Relaxed structures: NbW3S8

Hydrostatic pressure was applied to NbW3S8. The atoms and the lattice relaxed at each pressure.

NbW3S8 (P-6m2), at 0.5 GPa, relaxed in PBE+D3(BJ) (VASP):
{"group": "P-6m2", "cell": {"a": 3.184, "c": 23.929}, "sites": [["Nb", "1a", 0, 0, 0], ["S", "2g", 0, 0, 0.1845], ["S", "2g", 0, 0, 0.3151], ["S", "2i", "2/3", "1/3", 0.067], ["S", "2i", "2/3", "1/3", 0.4347], ["W", "1b", 0, 0, 0.5], ["W", "2i", "2/3", "1/3", 0.2498]]}

NbW3S8 (P-6m2), at 1 GPa, relaxed in PBE+D3(BJ) (VASP):
{"group": "P-6m2", "cell": {"a": 3.179, "c": 23.795}, "sites": [["Nb", "1a", 0, 0, 0], ["S", "2g", 0, 0, 0.1842], ["S", "2g", 0, 0, 0.3155], ["S", "2i", "2/3", "1/3", 0.0674], ["S", "2i", "2/3", "1/3", 0.4343], ["W", "1b", 0, 0, 0.5], ["W", "2i", "2/3", "1/3", 0.2498]]}

NbW3S8 (P-6m2), at 1.5 GPa, relaxed in PBE+D3(BJ) (VASP):
{"group": "P-6m2", "cell": {"a": 3.174, "c": 23.679}, "sites": [["Nb", "1a", 0, 0, 0], ["S", "2g", 0, 0, 0.1839], ["S", "2g", 0, 0, 0.3158], ["S", "2i", "2/3", "1/3", 0.0678], ["S", "2i", "2/3", "1/3", 0.434], ["W", "1b", 0, 0, 0.5], ["W", "2i", "2/3", "1/3", 0.2499]]}
